Relaxed structures: Ca2Bi

In Ca2Bi, every Ca atom was replaced by Sr or La. Each began in the structure of Ca2Bi, and the atoms and the lattice relaxed within its symmetry.

Ca2Bi (I4/mmm), relaxed in revTPSS (VASP):
{"group": "I4/mmm", "cell": {"a": 4.83, "c": 16.965}, "sites": [["Bi", "4e", 0, 0, 0.1364], ["Ca", "4c", 0, 0.5, 0], ["Ca", "4e", 0, 0, 0.3259]]}

Sr2Bi (I4/mmm), relaxed in PBEsol (VASP):
{"group": "I4/mmm", "cell": {"a": 5.045, "c": 17.893}, "sites": [["Bi", "4e", 0, 0, 0.1353], ["Sr", "4c", 0, 0.5, 0], ["Sr", "4e", 0, 0, 0.3227]]}

Sr2Bi (I4/mmm), relaxed in LDA (GPAW):
{"group": "I4/mmm", "cell": {"a": 4.964, "c": 17.686}, "sites": [["Bi", "4e", 0, 0, 0.1355], ["Sr", "4c", 0, 0.5, 0], ["Sr", "4e", 0, 0, 0.3228]]}

Sr2Bi (I4/mmm), relaxed in revTPSS (VASP):
{"group": "I4/mmm", "cell": {"a": 5.108, "c": 18.083}, "sites": [["Bi", "4e", 0, 0, 0.135], ["Sr", "4c", 0, 0.5, 0], ["Sr", "4e", 0, 0, 0.3227]]}

La2Bi (I4/mmm), relaxed in PBEsol (VASP):
{"group": "I4/mmm", "cell": {"a": 4.625, "c": 18.33}, "sites": [["Bi", "4e", 0, 0, 0.138], ["La", "4c", 0, 0.5, 0], ["La", "4e", 0, 0, 0.3208]]}

Sr2Bi (I4/mmm), held on the lattice of Ca2Bi, relaxed in PBEsol (VASP):
{"group": "I4/mmm", "cell": {"a": 4.79, "c": 16.814}, "sites": [["Bi", "4e", 0, 0, 0.137], ["Sr", "4c", 0, 0.5, 0], ["Sr", "4e", 0, 0, 0.3243]]}

Sr2Bi (I4/mmm), held on the lattice of Ca2Bi, relaxed in LDA (GPAW):
{"group": "I4/mmm", "cell": {"a": 4.71, "c": 16.61}, "sites": [["Bi", "4e", 0, 0, 0.1373], ["Sr", "4c", 0, 0.5, 0], ["Sr", "4e", 0, 0, 0.3245]]}

Sr2Bi (I4/mmm), held on the lattice of Ca2Bi, relaxed in revTPSS (VASP):
{"group": "I4/mmm", "cell": {"a": 4.833, "c": 16.955}, "sites": [["Bi", "4e", 0, 0, 0.1368], ["Sr", "4c", 0, 0.5, 0], ["Sr", "4e", 0, 0, 0.3242]]}
